Relaxed structures: WB

Films of WB with (110) faces were cut to different thicknesses. Each has the bulk's composition, and bare surfaces. The in-plane lattice was held at the bulk's, and all atoms relaxed.

The (110) surface of WB (I41/amd), 4.4 Å film, relaxed in r2SCAN (VASP):
16
Lattice="8.7381 -0.0011 0 -1.1223 4.2853 0 0 0 16.3123" pbc="T T F"
B 2.735 0.737 6.774
B 1.073 1.405 6.774
B 6.543 2.879 6.774
B 4.881 3.548 6.774
W 7.632 0.861 7.154
W 4.914 1.28 7.154
W 2.701 3.004 7.154
W -0.016 3.423 7.154
W 3.263 0.862 9.158
W 0.545 1.28 9.158
W 7.071 3.004 9.158
W 4.353 3.423 9.158
B 7.104 0.736 9.538
B 5.442 1.405 9.538
B 2.174 2.879 9.538
B 0.512 3.548 9.538

The (110) surface of WB (I41/amd), 4.4 Å film, relaxed in PBEsol (VASP):
16
Lattice="8.7159 0 0 -1.1189 4.2723 0 0 0 16.3123" pbc="T T F"
B 2.731 0.734 6.787
B 1.067 1.402 6.787
B 6.53 2.87 6.787
B 4.866 3.539 6.787
W 7.608 0.857 7.162
W 4.906 1.279 7.162
W 2.691 2.993 7.162
W -0.011 3.416 7.162
W 3.25 0.857 9.151
W 0.548 1.279 9.151
W 7.049 2.993 9.151
W 4.347 3.416 9.151
B 7.089 0.734 9.525
B 5.425 1.402 9.525
B 2.172 2.87 9.525
B 0.508 3.539 9.525

The (110) surface of WB (I41/amd), 5.5 Å film, relaxed in r2SCAN (VASP):
20
Lattice="8.7381 -0.0011 0 -1.1223 4.2853 0 0 0 17.4164" pbc="T T F"
B 1.203 1.432 6.465
B 6.412 2.852 6.465
W 7.628 0.854 6.66
W -0.012 3.43 6.66
B 2.67 0.737 7.282
B 4.946 3.547 7.282
W 4.992 1.292 7.666
W 2.624 2.993 7.666
B 6.902 0.663 8.708
W 0.575 1.295 8.708
W 7.041 2.989 8.708
B 0.714 3.621 8.708
W 3.193 0.82 9.75
W 4.423 3.464 9.75
B 5.489 1.475 10.135
B 2.127 2.809 10.135
W 7.628 0.851 10.757
W -0.013 3.433 10.757
B 1.19 1.484 10.952
B 6.426 2.8 10.952

The (110) surface of WB (I41/amd), 5.5 Å film, relaxed in PBEsol (VASP):
20
Lattice="8.7159 0 0 -1.1189 4.2723 0 0 0 17.4164" pbc="T T F"
B 1.199 1.431 6.476
B 6.398 2.842 6.476
W 7.607 0.854 6.665
W -0.01 3.419 6.665
B 2.665 0.733 7.302
B 4.932 3.539 7.302
W 4.977 1.289 7.672
W 2.62 2.984 7.672
B 6.888 0.663 8.708
W 0.574 1.292 8.708
W 7.023 2.981 8.708
B 0.709 3.61 8.708
W 3.186 0.82 9.744
W 4.411 3.453 9.744
B 5.474 1.469 10.114
B 2.123 2.803 10.114
W 7.609 0.849 10.751
W -0.012 3.424 10.751
B 1.187 1.477 10.94
B 6.41 2.796 10.94

The (110) surface of WB (I41/amd), 6.6 Å film, relaxed in r2SCAN (VASP):
24
Lattice="8.7381 -0.0011 0 -1.1223 4.2853 0 0 0 18.5206" pbc="T T F"
B 1.153 1.425 6.55
B 6.463 2.859 6.55
W 7.64 0.86 6.754
W -0.024 3.424 6.754
B 2.733 0.757 7.02
B 4.883 3.528 7.02
W 4.969 1.27 7.556
W 2.647 3.014 7.556
B 6.971 0.699 8.836
W 0.572 1.27 8.839
W 7.044 3.014 8.839
B 0.645 3.585 8.836
W 3.236 0.872 9.681
B 5.575 1.442 9.685
B 2.041 2.842 9.685
W 4.38 3.412 9.681
W 7.577 0.871 10.964
W 0.039 3.414 10.964
B 1.075 1.385 11.5
B 6.541 2.899 11.5
W 4.906 1.281 11.767
W 2.709 3.003 11.767
B 2.655 0.717 11.97
B 4.96 3.567 11.97

The (110) surface of WB (I41/amd), 6.6 Å film, relaxed in PBEsol (VASP):
24
Lattice="8.7159 0 0 -1.1189 4.2723 0 0 0 18.5206" pbc="T T F"
B 1.15 1.421 6.563
B 6.447 2.851 6.563
W 7.62 0.859 6.76
W -0.023 3.413 6.76
B 2.725 0.75 7.052
B 4.872 3.523 7.052
W 4.958 1.27 7.569
W 2.639 3.002 7.569
B 6.953 0.697 8.831
W 0.573 1.267 8.842
W 7.024 3.006 8.842
B 0.644 3.576 8.831
W 3.226 0.87 9.679
B 5.562 1.44 9.689
B 2.035 2.833 9.689
W 4.371 3.403 9.679
W 7.557 0.866 10.951
W 0.04 3.406 10.951
B 1.074 1.386 11.468
B 6.523 2.886 11.468
W 4.894 1.277 11.761
W 2.703 2.996 11.761
B 2.649 0.715 11.958
B 4.948 3.557 11.958
